Relaxed structures: Ag2HgSnSTe3

Hydrostatic pressure was applied to Ag2HgSnSTe3. The atoms and the lattice relaxed at each pressure.

Ag2HgSnSTe3 (Cm), relaxed in PBEsol (our DFT code):
{"group": "Cm", "cell": {"a": 8.743, "b": 8.919, "c": 7.57, "beta": 124.7}, "sites": [["Ag", "4b", 0.0049, 0.223, 0.999], ["Hg", "2a", 0.0103, 0.5, 0.5328], ["S", "2a", 0.3794, 0.5, 0.7647], ["Sn", "2a", 0.4945, 0.5, 0.5327], ["Te", "2a", 0.385, 0, 0.8041], ["Te", "4b", 0.3822, 0.2526, 0.261]]}

Ag2HgSnSTe3 (Cm), relaxed in optB86b-vdW (VASP):
{"group": "Cm", "cell": {"a": 8.828, "b": 9.032, "c": 7.624, "beta": 125.0}, "sites": [["Ag", "4b", 0.0167, 0.2191, 0.996], ["Hg", "2a", 0.4828, 0, 0.5245], ["S", "2a", 0.3694, 0.5, 0.7584], ["Sn", "2a", 0.4896, 0.5, 0.5359], ["Te", "2a", 0.3811, 0, 0.8153], ["Te", "4b", 0.3936, 0.2552, 0.2641]]}

Ag2HgSnSTe3 (Cm), relaxed in SG4 (VASP):
{"group": "Cm", "cell": {"a": 8.729, "b": 8.93, "c": 7.545, "beta": 124.83}, "sites": [["Ag", "4b", 0.0112, 0.2208, 0.9971], ["Hg", "2a", 0.4961, 0, 0.529], ["S", "2a", 0.3736, 0.5, 0.7614], ["Sn", "2a", 0.4914, 0.5, 0.5343], ["Te", "2a", 0.3829, 0, 0.8109], ["Te", "4b", 0.3884, 0.2539, 0.2623]]}

Ag2HgSnSTe3 (Cm), relaxed in LDA (GPAW):
{"group": "Cm", "cell": {"a": 8.668, "b": 8.799, "c": 7.464, "beta": 124.9}, "sites": [["Ag", "4b", 0.005, 0.2251, 0.0004], ["Hg", "2a", 0.0124, 0.5, 0.5325], ["S", "2a", 0.3805, 0.5, 0.7679], ["Sn", "2a", 0.4941, 0.5, 0.5329], ["Te", "2a", 0.3853, 0, 0.8026], ["Te", "4b", 0.3806, 0.2524, 0.2588]]}

Ag2HgSnSTe3 (Cm), relaxed in CAM-B3LYP+SOC (our DFT code):
{"group": "Cm", "cell": {"a": 8.826, "b": 8.979, "c": 7.777, "beta": 124.02}, "sites": [["Ag", "4b", 0.0031, 0.2244, 0.0014], ["Hg", "2a", 0.0048, 0.5, 0.5232], ["S", "2a", 0.3807, 0.5, 0.7529], ["Sn", "2a", 0.4994, 0.5, 0.5359], ["Te", "2a", 0.3792, 0, 0.7896], ["Te", "4b", 0.3866, 0.2569, 0.275]]}

Ag2HgSnSTe3 (Cm), relaxed in HSE06 (VASP):
{"group": "Cm", "cell": {"a": 8.829, "b": 8.974, "c": 7.703, "beta": 124.4}, "sites": [["Ag", "4b", 0.0089, 0.2224, 0.0004], ["Hg", "2a", 0.4956, 0, 0.5223], ["S", "2a", 0.3776, 0.5, 0.7548], ["Sn", "2a", 0.4962, 0.5, 0.5371], ["Te", "2a", 0.379, 0, 0.7986], ["Te", "4b", 0.3887, 0.2575, 0.2704]]}

Ag2HgSnSTe3 (Cm), at 2 GPa, relaxed in PBEsol (our DFT code):
{"group": "Cm", "cell": {"a": 8.646, "b": 8.815, "c": 7.44, "beta": 125.17}, "sites": [["Ag", "4b", 0.0171, 0.2195, 0.9958], ["Hg", "2a", 0.4891, 0, 0.531], ["S", "2a", 0.3657, 0.5, 0.7597], ["Sn", "2a", 0.4862, 0.5, 0.5331], ["Te", "2a", 0.3806, 0, 0.8155], ["Te", "4b", 0.3938, 0.2524, 0.2617]]}

Ag2HgSnSTe3 (Cm), at 2 GPa, relaxed in SG4 (VASP):
{"group": "Cm", "cell": {"a": 8.603, "b": 8.812, "c": 7.379, "beta": 125.47}, "sites": [["Ag", "4b", 0.0288, 0.2161, 0.9901], ["Hg", "2a", 0.46, 0, 0.5211], ["S", "2a", 0.3537, 0.5, 0.7551], ["Sn", "2a", 0.4799, 0.5, 0.536], ["Te", "2a", 0.3777, 0, 0.8294], ["Te", "4b", 0.4073, 0.2534, 0.2662]]}

Ag2HgSnSTe3 (Cm), at 2 GPa, relaxed in r2SCAN (our DFT code):
{"group": "Cm", "cell": {"a": 8.666, "b": 8.88, "c": 7.565, "beta": 124.78}, "sites": [["Ag", "4b", 0.0199, 0.2176, 0.9955], ["Hg", "2a", 0.4769, 0, 0.5241], ["S", "2a", 0.364, 0.5, 0.7528], ["Sn", "2a", 0.4871, 0.5, 0.535], ["Te", "2a", 0.3781, 0, 0.8142], ["Te", "4b", 0.3987, 0.2552, 0.2686]]}

Ag2HgSnSTe3 (Cm), at 2 GPa, relaxed in CAM-B3LYP+SOC (our DFT code):
{"group": "Cm", "cell": {"a": 8.679, "b": 8.864, "c": 7.666, "beta": 123.96}, "sites": [["Ag", "4b", 0.0037, 0.223, 0.0005], ["Hg", "2a", 0.0066, 0.5, 0.5273], ["S", "2a", 0.3781, 0.5, 0.7529], ["Sn", "2a", 0.4979, 0.5, 0.5336], ["Te", "2a", 0.3802, 0, 0.7933], ["Te", "4b", 0.3866, 0.2556, 0.2731]]}

Ag2HgSnSTe3 (Cm), at 2 GPa, relaxed in HSE06 (VASP):
{"group": "Cm", "cell": {"a": 8.676, "b": 8.858, "c": 7.582, "beta": 124.45}, "sites": [["Ag", "4b", 0.0146, 0.2195, 0.998], ["Hg", "2a", 0.4882, 0, 0.5259], ["S", "2a", 0.3696, 0.5, 0.7522], ["Sn", "2a", 0.4912, 0.5, 0.5345], ["Te", "2a", 0.3777, 0, 0.8067], ["Te", "4b", 0.3938, 0.2558, 0.2695]]}

Ag2HgSnSTe3 (Cm), at 2 GPa, relaxed in LDA (CP2K):
{"group": "Cm", "cell": {"a": 8.572, "b": 8.762, "c": 7.418, "beta": 124.84}, "sites": [["Ag", "4b", 0.013, 0.22, 0.9956], ["Hg", "2a", 0.4982, 0, 0.5328], ["S", "2a", 0.3695, 0.5, 0.7613], ["Sn", "2a", 0.4879, 0.5, 0.5329], ["Te", "2a", 0.3798, 0, 0.8106], ["Te", "4b", 0.3911, 0.2536, 0.2628]]}

Ag2HgSnSTe3 (Cm), at 4 GPa, relaxed in PBEsol (our DFT code):
{"group": "Cm", "cell": {"a": 8.494, "b": 8.747, "c": 7.272, "beta": 125.64}, "sites": [["Ag", "4b", 0.4544, 0.2838, 0.9864], ["Hg", "2a", 0.0664, 0, 0.5191], ["S", "2a", 0.4085, 0.5, 0.7562], ["Sn", "2a", 0.0603, 0.5, 0.535], ["Te", "2a", 0.4568, 0, 0.8337], ["Te", "4b", 0.3551, 0.2473, 0.2687]]}

Ag2HgSnSTe3 (Cm), at 4 GPa, relaxed in SG4 (VASP):
{"group": "Cm", "cell": {"a": 8.516, "b": 8.745, "c": 7.158, "beta": 126.26}, "sites": [["Ag", "4b", 0.4412, 0.2859, 0.981], ["Hg", "2a", 0.0777, 0, 0.5071], ["S", "2a", 0.4158, 0.5, 0.7542], ["Sn", "2a", 0.0687, 0.5, 0.5394], ["Te", "2a", 0.4682, 0, 0.846], ["Te", "4b", 0.349, 0.2465, 0.2728]]}

Ag2HgSnSTe3 (Cm), at 4 GPa, relaxed in r2SCAN (our DFT code):
{"group": "Cm", "cell": {"a": 8.542, "b": 8.772, "c": 7.436, "beta": 124.98}, "sites": [["Ag", "4b", 0.4601, 0.2849, 0.9907], ["Hg", "2a", 0.0634, 0, 0.5185], ["S", "2a", 0.3989, 0.5, 0.7502], ["Sn", "2a", 0.0564, 0.5, 0.5358], ["Te", "2a", 0.4497, 0, 0.825], ["Te", "4b", 0.3611, 0.2453, 0.2717]]}

Ag2HgSnSTe3 (Cm), at 4 GPa, relaxed in CAM-B3LYP+SOC (our DFT code):
{"group": "Cm", "cell": {"a": 8.565, "b": 8.772, "c": 7.571, "beta": 123.97}, "sites": [["Ag", "4b", 0.0067, 0.2212, 0.9993], ["Hg", "2a", 0.0026, 0.5, 0.5294], ["S", "2a", 0.374, 0.5, 0.7516], ["Sn", "2a", 0.4958, 0.5, 0.5323], ["Te", "2a", 0.38, 0, 0.7985], ["Te", "4b", 0.3888, 0.2546, 0.272]]}

Ag2HgSnSTe3 (Cm), at 4 GPa, relaxed in HSE06 (VASP):
{"group": "Cm", "cell": {"a": 8.551, "b": 8.757, "c": 7.468, "beta": 124.67}, "sites": [["Ag", "4b", 0.0242, 0.2164, 0.9942], ["Hg", "2a", 0.4715, 0, 0.5257], ["S", "2a", 0.3582, 0.5, 0.7488], ["Sn", "2a", 0.4836, 0.5, 0.5331], ["Te", "2a", 0.3743, 0, 0.8174], ["Te", "4b", 0.4037, 0.2544, 0.2704]]}

Ag2HgSnSTe3 (Cm), at 4 GPa, relaxed in LDA (CP2K):
{"group": "Cm", "cell": {"a": 8.431, "b": 8.695, "c": 7.284, "beta": 125.33}, "sites": [["Ag", "4b", 0.028, 0.2165, 0.9876], ["Hg", "2a", 0.4639, 0, 0.5225], ["S", "2a", 0.3512, 0.5, 0.7566], ["Sn", "2a", 0.4771, 0.5, 0.5355], ["Te", "2a", 0.3755, 0, 0.8276], ["Te", "4b", 0.4099, 0.2547, 0.2685]]}

Ag2HgSnSTe3 (Cm), at 6 GPa, relaxed in PBEsol (our DFT code):
{"group": "Cm", "cell": {"a": 8.462, "b": 8.729, "c": 7.026, "beta": 126.52}, "sites": [["Ag", "4b", 0.4376, 0.2851, 0.978], ["Hg", "2a", 0.0781, 0, 0.5024], ["S", "2a", 0.4216, 0.5, 0.7563], ["Sn", "2a", 0.0722, 0.5, 0.5405], ["Te", "2a", 0.4692, 0, 0.849], ["Te", "4b", 0.3473, 0.2463, 0.275]]}

Ag2HgSnSTe3 (Cm), at 6 GPa, relaxed in r2SCAN (our DFT code):
{"group": "Cm", "cell": {"a": 8.423, "b": 8.691, "c": 7.297, "beta": 125.04}, "sites": [["Ag", "4b", 0.4462, 0.2855, 0.9849], ["Hg", "2a", 0.0739, 0, 0.5111], ["S", "2a", 0.4102, 0.5, 0.7515], ["Sn", "2a", 0.0649, 0.5, 0.5372], ["Te", "2a", 0.4602, 0, 0.8336], ["Te", "4b", 0.3546, 0.2452, 0.2756]]}

Ag2HgSnSTe3 (Cm), at 6 GPa, relaxed in CAM-B3LYP+SOC (our DFT code):
{"group": "Cm", "cell": {"a": 8.461, "b": 8.689, "c": 7.487, "beta": 124.02}, "sites": [["Ag", "4b", 0.0138, 0.2187, 0.9974], ["Hg", "2a", 0.4915, 0, 0.5299], ["S", "2a", 0.3662, 0.5, 0.7494], ["Sn", "2a", 0.4905, 0.5, 0.5313], ["Te", "2a", 0.3775, 0, 0.8054], ["Te", "4b", 0.3951, 0.254, 0.2717]]}

Ag2HgSnSTe3 (Cm), at 6 GPa, relaxed in HSE06 (VASP):
{"group": "Cm", "cell": {"a": 8.433, "b": 8.68, "c": 7.343, "beta": 125.04}, "sites": [["Ag", "4b", 0.4543, 0.285, 0.988], ["Hg", "2a", 0.0695, 0, 0.521], ["S", "2a", 0.4009, 0.5, 0.7476], ["Sn", "2a", 0.0575, 0.5, 0.5328], ["Te", "2a", 0.4575, 0, 0.829], ["Te", "4b", 0.3585, 0.2464, 0.274]]}

Ag2HgSnSTe3 (Cm), at 6 GPa, relaxed in LDA (CP2K):
{"group": "Cm", "cell": {"a": 8.375, "b": 8.65, "c": 7.071, "beta": 125.85}, "sites": [["Ag", "4b", 0.4429, 0.2864, 0.9807], ["Hg", "2a", 0.0726, 0, 0.5051], ["S", "2a", 0.4177, 0.5, 0.7536], ["Sn", "2a", 0.0706, 0.5, 0.5424], ["Te", "2a", 0.4646, 0, 0.8428], ["Te", "4b", 0.3498, 0.2436, 0.2745]]}

Ag2HgSnSTe3 (Cm), at 8 GPa, relaxed in PBEsol (our DFT code):
{"group": "Cm", "cell": {"a": 9.028, "b": 8.911, "c": 6.461, "beta": 132.08}, "sites": [["Ag", "4b", 0.0593, 0.1995, 0.0203], ["Hg", "2a", 0.4152, 0.5, 0.5527], ["S", "2a", 0.1071, 0, 0.3123], ["Sn", "2a", 0.4154, 0, 0.4092], ["Te", "2a", 0.0243, 0.5, 0.0913], ["Te", "4b", 0.1543, 0.2575, 0.7198]]}

Ag2HgSnSTe3 (Cm), at 8 GPa, relaxed in LDA (GPAW):
{"group": "Cm", "cell": {"a": 9.027, "b": 8.712, "c": 6.462, "beta": 132.34}, "sites": [["Ag", "4b", 0.0532, 0.1953, 0.014], ["Hg", "2a", 0.4209, 0.5, 0.5498], ["S", "2a", 0.1119, 0, 0.3245], ["Sn", "2a", 0.4077, 0, 0.3902], ["Te", "2a", 0.0318, 0.5, 0.0962], ["Te", "4b", 0.1552, 0.2628, 0.7285]]}
